Relaxed structures: LaCoAl

Films of LaCoAl were cut with (001), (010) or (100) faces. Each has the bulk's composition, and bare surfaces. Indices refer to the conventional cell of the ordered crystal (P21/c). The in-plane lattice was held at the bulk's, and all atoms relaxed.

LaCoAl (P21/c), relaxed in r2SCAN:
{"group": "P2_1/c", "cell": {"a": 6.117, "b": 6.096, "c": 8.738, "beta": 129.16}, "sites": [["Al", "4e", 0.3533, 0.1369, 0.1286], ["Co", "4e", 0.3412, 0.1387, 0.8455], ["La", "4e", 0.1724, 0.6395, 0.8935]]}

LaCoAl (P21/c), relaxed in PBEsol:
{"group": "P2_1/c", "cell": {"a": 6.112, "b": 5.892, "c": 8.739, "beta": 129.62}, "sites": [["Al", "4e", 0.3393, 0.1317, 0.1271], ["Co", "4e", 0.338, 0.1348, 0.8481], ["La", "4e", 0.1736, 0.6379, 0.8926]]}

LaCoAl (P21/c), relaxed in r2SCAN+rVV10:
{"group": "P2_1/c", "cell": {"a": 6.104, "b": 6.044, "c": 8.723, "beta": 129.23}, "sites": [["Al", "4e", 0.3505, 0.1358, 0.1283], ["Co", "4e", 0.3398, 0.1377, 0.8455], ["La", "4e", 0.1728, 0.639, 0.8933]]}

The (001) surface of LaCoAl (P21/c), 10.1 Å film, relaxed in r2SCAN:
18
Lattice="6.1178 0 0 0 6.0969 0 0 0 21.6494" pbc="T T F"
La 1.725 0.655 6.573
Al 4.916 2.13 6.791
Co 0.403 3.75 7.167
Co 3.396 0.912 8.083
Al 5.19 5.396 8.167
La 2.178 3.843 8.447
La 5.056 2.333 9.914
Al 1.946 0.893 10.015
Co 3.701 5.335 10.127
Co 0.709 2.286 11.523
Al 2.464 3.942 11.635
La 5.472 5.381 11.735
La 2.232 0.794 13.203
Al 5.338 2.347 13.482
Co 1.014 3.96 13.566
Co 4.006 0.702 14.483
Al 5.612 5.179 14.859
La 2.685 3.704 15.077

The (001) surface of LaCoAl (P21/c), 10.1 Å film, relaxed in PBEsol:
18
Lattice="6.112 0 0 0 5.892 0 0 0 21.6494" pbc="T T F"
La 1.714 0.664 6.586
Al 4.916 2.11 6.823
Co 0.497 3.649 7.051
Co 3.407 0.88 8.115
Al 5.275 5.209 8.197
La 2.199 3.725 8.462
La 5.009 2.209 9.939
Al 1.874 0.813 9.987
Co 3.734 5.14 10.109
Co 0.672 2.194 11.54
Al 2.531 3.759 11.662
La 5.509 5.155 11.71
La 2.206 0.779 13.187
Al 5.243 2.263 13.452
Co 0.998 3.826 13.534
Co 3.908 0.703 14.599
Al 5.602 5.056 14.827
La 2.692 3.61 15.063

The (001) surface of LaCoAl (P21/c), 10.1 Å film, relaxed in r2SCAN+rVV10:
18
Lattice="6.1038 0 0 0 6.0456 0 0 0 21.6494" pbc="T T F"
La 1.728 0.647 6.572
Al 4.906 2.125 6.793
Co 0.423 3.728 7.144
Co 3.395 0.907 8.094
Al 5.196 5.351 8.175
La 2.179 3.813 8.453
La 5.033 2.303 9.92
Al 1.928 0.875 10.01
Co 3.701 5.287 10.125
Co 0.699 2.264 11.524
Al 2.472 3.898 11.64
La 5.47 5.326 11.729
La 2.221 0.79 13.196
Al 5.307 2.328 13.474
Co 1.005 3.93 13.555
Co 3.977 0.706 14.505
Al 5.597 5.148 14.856
La 2.672 3.669 15.077

The (010) surface of LaCoAl (P21/c), 8.8 Å film, relaxed in r2SCAN:
18
Lattice="6.1178 -0.0271 0 -0.5703 6.7781 0 0 0 20.2888" pbc="T T F"
La 1.707 0.752 6.399
Al 1.386 4.203 6.555
Co 0.063 2.31 6.675
Al 4.678 0.802 7.797
La 4.447 4.108 7.768
Co 2.492 5.793 7.766
Co 2.903 1.056 9.446
La 1.071 2.627 9.447
Al 0.817 5.924 9.448
Al 4.161 2.521 10.841
Co 5.677 4.432 10.843
La 3.845 6.002 10.842
La 1.673 0.733 12.521
Co 5.836 2.391 12.523
Al 1.334 4.204 12.492
Co 2.837 5.685 13.614
Al 4.73 0.801 13.734
La 4.481 4.128 13.89

The (010) surface of LaCoAl (P21/c), 8.8 Å film, relaxed in PBEsol:
18
Lattice="6.112 0.0002 0 -0.5397 6.7315 0 0 0 20.2888" pbc="T T F"
La 1.801 0.822 6.546
Al 1.323 4.261 6.683
Co 0.057 2.332 6.77
La 4.396 4.046 7.85
Al 4.82 0.73 7.892
Co 2.595 5.725 7.897
Co 2.903 1.047 9.404
Al 0.735 5.908 9.401
La 1.04 2.612 9.478
La 3.826 5.978 10.811
Al 4.061 2.543 10.887
Co 5.689 4.413 10.885
La 1.61 0.68 12.439
Co 5.921 2.359 12.392
Al 1.494 4.095 12.397
Co 2.844 5.698 13.519
Al 4.649 0.895 13.606
La 4.587 4.188 13.742

The (010) surface of LaCoAl (P21/c), 8.8 Å film, relaxed in r2SCAN+rVV10:
18
Lattice="6.1038 -0.0225 0 -0.5639 6.7584 0 0 0 20.2888" pbc="T T F"
La 1.725 0.762 6.42
Al 1.376 4.2 6.566
Co 0.059 2.307 6.686
Al 4.692 0.785 7.816
La 4.431 4.088 7.786
Co 2.5 5.768 7.788
Co 2.896 1.06 9.437
Al 0.801 5.916 9.441
La 1.062 2.624 9.452
Al 4.135 2.526 10.848
La 3.832 5.992 10.837
Co 5.666 4.428 10.852
La 1.661 0.72 12.503
Co 5.834 2.378 12.501
Al 1.358 4.176 12.473
Co 2.829 5.675 13.603
Al 4.71 0.81 13.723
La 4.495 4.13 13.868

The (100) surface of LaCoAl (P21/c), 9.4 Å film, relaxed in r2SCAN:
24
Lattice="8.7378 0 0 0 6.0969 0 0 0 20.7811" pbc="T T F"
La 1.826 4.152 6.576
La 6.195 4.993 6.576
Al 0.23 1.049 7.231
Al 4.599 1.999 7.231
Co 2.543 1.021 7.555
Co 6.912 2.027 7.555
Co 5.566 3.966 8.445
Co 1.197 5.18 8.445
Al 8.07 3.686 8.925
Al 3.701 5.459 8.925
La 6.71 0.768 9.526
La 2.341 2.28 9.526
La 5.454 3.816 11.255
La 1.085 5.329 11.255
Al 4.094 0.637 11.856
Al 8.463 2.411 11.856
Co 6.598 0.917 12.337
Co 2.229 2.131 12.337
Co 0.884 4.07 13.226
Co 5.253 5.076 13.226
Al 3.196 4.098 13.55
Al 7.565 5.048 13.55
La 1.601 1.103 14.205
La 5.97 1.945 14.205

The (100) surface of LaCoAl (P21/c), 9.4 Å film, relaxed in PBEsol:
24
Lattice="8.7387 0 0 0 5.892 0 0 0 20.7811" pbc="T T F"
La 1.752 3.867 6.58
La 6.122 4.971 6.58
Al 0.218 0.917 7.287
Al 4.588 2.029 7.287
Co 2.553 0.977 7.466
Co 6.922 1.969 7.466
Co 5.639 3.853 8.541
Co 1.27 4.985 8.541
Al 8.084 3.587 8.892
Al 3.714 5.251 8.892
La 6.672 0.772 9.551
La 2.302 2.174 9.551
La 5.494 3.718 11.231
La 1.124 5.12 11.231
Al 4.082 0.641 11.889
Al 8.451 2.305 11.889
Co 6.526 0.907 12.24
Co 2.157 2.039 12.24
Co 0.874 3.923 13.316
Co 5.243 4.915 13.316
Al 3.208 3.863 13.494
Al 7.578 4.975 13.494
La 1.675 0.921 14.201
La 6.044 2.025 14.201

The (100) surface of LaCoAl (P21/c), 9.4 Å film, relaxed in r2SCAN+rVV10:
24
Lattice="8.7213 0 0 0 6.0456 0 0 0 20.7811" pbc="T T F"
La 1.849 4.219 6.6
La 6.209 4.85 6.6
Al 0.193 1.131 7.223
Al 4.554 1.892 7.223
Co 2.483 0.993 7.58
Co 6.844 2.03 7.58
Co 5.504 3.883 8.493
Co 1.143 5.185 8.493
Al 8.058 3.623 8.97
Al 3.697 5.446 8.97
La 6.732 0.704 9.534
La 2.371 2.319 9.534
La 5.41 3.727 11.247
La 1.049 5.341 11.247
Al 4.084 0.6 11.811
Al 8.444 2.423 11.811
Co 6.638 0.861 12.288
Co 2.277 2.162 12.288
Co 0.937 4.015 13.202
Co 5.298 5.053 13.202
Al 3.227 4.154 13.558
Al 7.587 4.915 13.558
La 1.571 1.196 14.181
La 5.932 1.827 14.181
